Relaxed structures: W3Ge2Si4

In W3Ge2Si4, a fraction x of the Ge atoms was replaced by Zr. Every composition used one cell of 9 atoms with 2 of these sites, and the atoms and the lattice relaxed.

W3Ge2Si4 (C2/m), relaxed in r2SCAN (VASP):
{"group": "C2/m", "cell": {"a": 12.155, "b": 4.598, "c": 4.578, "beta": 100.58}, "sites": [["Ge", "4i", 0.2216, 0, 0.6149], ["Si", "4i", 0.0525, 0.5, 0.2795], ["Si", "4i", 0.1095, 0, 0.0507], ["W", "2c", 0, 0, 0.5], ["W", "4i", 0.1637, 0.5, 0.8381]]}

W3Ge2Si4 (C2/m), relaxed in rev-vdW-DF2 (CP2K):
{"group": "C2/m", "cell": {"a": 12.277, "b": 4.631, "c": 4.627, "beta": 100.79}, "sites": [["Ge", "4i", 0.2215, 0, 0.6153], ["Si", "4i", 0.0522, 0.5, 0.2796], ["Si", "4i", 0.1092, 0, 0.0499], ["W", "2c", 0, 0, 0.5], ["W", "4i", 0.1631, 0.5, 0.8387]]}

W3ZrGeSi4 (Cm), relaxed in PBEsol (Quantum ESPRESSO):
{"group": "Cm", "cell": {"a": 12.679, "b": 4.594, "c": 4.692, "beta": 102.77}, "sites": [["Ge", "2a", 0.2127, 0, 0.6195], ["Si", "2a", 0.0522, 0.5, 0.2777], ["Si", "2a", 0.1134, 0, 0.0622], ["Si", "2a", 0.4012, 0.5, 0.9672], ["Si", "2a", 0.4409, 0, 0.702], ["W", "2a", 0.0023, 0, 0.5039], ["W", "2a", 0.1538, 0.5, 0.8292], ["W", "2a", 0.3432, 0, 0.1376], ["Zr", "2a", 0.2805, 0.5, 0.4007]]}

W3ZrGeSi4 (Cm), relaxed in rev-vdW-DF2 (CP2K):
{"group": "Cm", "cell": {"a": 12.767, "b": 4.647, "c": 4.736, "beta": 102.63}, "sites": [["Ge", "2a", 0.2137, 0, 0.6196], ["Si", "2a", 0.0526, 0.5, 0.2798], ["Si", "2a", 0.1123, 0, 0.0599], ["Si", "2a", 0.3994, 0.5, 0.9666], ["Si", "2a", 0.4414, 0, 0.7028], ["W", "2a", 0.002, 0, 0.5039], ["W", "2a", 0.1543, 0.5, 0.8289], ["W", "2a", 0.344, 0, 0.14], ["Zr", "2a", 0.2804, 0.5, 0.3985]]}

W3Zr2Si4 (C2/m), relaxed in PBEsol (Quantum ESPRESSO):
{"group": "C2/m", "cell": {"a": 12.817, "b": 4.631, "c": 4.94, "beta": 107.07}, "sites": [["Si", "4i", 0.0608, 0.5, 0.2968], ["Si", "4i", 0.1174, 0, 0.048], ["W", "2c", 0, 0, 0.5], ["W", "4i", 0.1474, 0.5, 0.839], ["Zr", "4i", 0.2164, 0, 0.6154]]}

W3Zr2Si4 (C2/m), relaxed in rev-vdW-DF2 (CP2K):
{"group": "C2/m", "cell": {"a": 12.915, "b": 4.672, "c": 5.007, "beta": 107.61}, "sites": [["Si", "4i", 0.0611, 0.5, 0.2981], ["Si", "4i", 0.1203, 0, 0.0474], ["W", "2c", 0, 0, 0.5], ["W", "4i", 0.1474, 0.5, 0.8379], ["Zr", "4i", 0.2162, 0, 0.6153]]}
